Relaxed structures: Si3C2Ge

In Si3C2Ge, every Si atom was replaced by Sn or Pb. Each began in the structure of Si3C2Ge, and the atoms and the lattice relaxed within its symmetry.

Si3C2Ge (C2221), relaxed in PBEsol (CP2K):
{"group": "C222_1", "cell": {"a": 4.809, "b": 14.077, "c": 4.764}, "sites": [["C", "4b", 0, 0.2543, 0.25], ["C", "4b", 0, 0.4105, 0.75], ["Ge", "4b", 0, 0.0871, 0.75], ["Si", "4a", 0.1791, 0.5, 0], ["Si", "8c", 0.2267, 0.3226, 0.5403]]}

Sn3C2Ge (C2221), relaxed in PBEsol (CP2K):
{"group": "C222_1", "cell": {"a": 5.513, "b": 16.154, "c": 5.478}, "sites": [["C", "4b", 0, 0.2544, 0.25], ["C", "4b", 0, 0.4124, 0.75], ["Ge", "4b", 0, 0.088, 0.75], ["Sn", "4a", 0.1971, 0.5, 0], ["Sn", "8c", 0.2312, 0.3247, 0.5349]]}

Pb3C2Ge (C2221), relaxed in PBEsol (CP2K):
{"group": "C222_1", "cell": {"a": 5.745, "b": 16.774, "c": 5.7}, "sites": [["C", "4b", 0, 0.2548, 0.25], ["C", "4b", 0, 0.4129, 0.75], ["Ge", "4b", 0, 0.0878, 0.75], ["Pb", "4a", 0.2005, 0.5, 0], ["Pb", "8c", 0.233, 0.3252, 0.5339]]}
